Relaxed structures: FeCo2PtN

Hydrostatic pressure was applied to FeCo2PtN. The atoms and the lattice relaxed at each pressure.

FeCo2PtN (P4/mmm), at 3 GPa, spin-polarized, relaxed in PBEsol (VASP):
{"group": "P4/mmm", "cell": {"a": 3.726, "c": 3.803}, "sites": [["Co", "2e", 0, 0.5, 0.5], ["Fe", "1a", 0, 0, 0], ["N", "1b", 0, 0, 0.5], ["Pt", "1c", 0.5, 0.5, 0]]}

FeCo2PtN (P4/mmm), at 6 GPa, spin-polarized, relaxed in PBEsol (VASP):
{"group": "P4/mmm", "cell": {"a": 3.713, "c": 3.788}, "sites": [["Co", "2e", 0, 0.5, 0.5], ["Fe", "1a", 0, 0, 0], ["N", "1b", 0, 0, 0.5], ["Pt", "1c", 0.5, 0.5, 0]]}

FeCo2PtN (P4/mmm), at 9 GPa, spin-polarized, relaxed in PBEsol (VASP):
{"group": "P4/mmm", "cell": {"a": 3.701, "c": 3.774}, "sites": [["Co", "2e", 0, 0.5, 0.5], ["Fe", "1a", 0, 0, 0], ["N", "1b", 0, 0, 0.5], ["Pt", "1c", 0.5, 0.5, 0]]}

FeCo2PtN (P4/mmm), at 12 GPa, spin-polarized, relaxed in PBEsol (VASP):
{"group": "P4/mmm", "cell": {"a": 3.69, "c": 3.761}, "sites": [["Co", "2e", 0, 0.5, 0.5], ["Fe", "1a", 0, 0, 0], ["N", "1b", 0, 0, 0.5], ["Pt", "1c", 0.5, 0.5, 0]]}
